Relaxed structures: ScSi2TaO8

In ScSi2TaO8, every Sc atom was replaced by Al, Y or Lu. Each began in the structure of ScSi2TaO8, and the atoms and the lattice relaxed within its symmetry.

ScSi2TaO8 (I-4m2), relaxed in LDA (VASP):
{"group": "I-4m2", "cell": {"a": 6.44, "c": 5.884}, "sites": [["O", "8i", 0, 0.1822, 0.3094], ["O", "8i", 0, 0.3071, 0.9274], ["Sc", "2c", 0, 0.5, 0.25], ["Si", "2b", 0, 0, 0.5], ["Si", "2d", 0, 0.5, 0.75], ["Ta", "2a", 0, 0, 0]]}

AlSi2TaO8 (I-4m2), relaxed in LDA (VASP):
{"group": "I-4m2", "cell": {"a": 6.219, "c": 5.931}, "sites": [["Al", "2c", 0, 0.5, 0.25], ["O", "8i", 0, 0.1937, 0.3124], ["O", "8i", 0, 0.308, 0.9307], ["Si", "2b", 0, 0, 0.5], ["Si", "2d", 0, 0.5, 0.75], ["Ta", "2a", 0, 0, 0]]}

YSi2TaO8 (I-4m2), relaxed in LDA (VASP):
{"group": "I-4m2", "cell": {"a": 6.615, "c": 5.914}, "sites": [["O", "8i", 0, 0.1745, 0.3075], ["O", "8i", 0, 0.3045, 0.9197], ["Si", "2b", 0, 0, 0.5], ["Si", "2d", 0, 0.5, 0.75], ["Ta", "2a", 0, 0, 0], ["Y", "2c", 0, 0.5, 0.25]]}

LuSi2TaO8 (I-4m2), relaxed in LDA (VASP):
{"group": "I-4m2", "cell": {"a": 6.568, "c": 5.903}, "sites": [["Lu", "2c", 0, 0.5, 0.25], ["O", "8i", 0, 0.1765, 0.3081], ["O", "8i", 0, 0.3053, 0.9223], ["Si", "2b", 0, 0, 0.5], ["Si", "2d", 0, 0.5, 0.75], ["Ta", "2a", 0, 0, 0]]}

AlSi2TaO8 (I-4m2), held on the lattice of ScSi2TaO8, relaxed in LDA (VASP):
{"group": "I-4m2", "cell": {"a": 6.44, "c": 5.884}, "sites": [["Al", "2c", 0, 0.5, 0.25], ["O", "8i", 0, 0.1886, 0.3102], ["O", "8i", 0, 0.3093, 0.9322], ["Si", "2b", 0, 0, 0.5], ["Si", "2d", 0, 0.5, 0.75], ["Ta", "2a", 0, 0, 0]]}
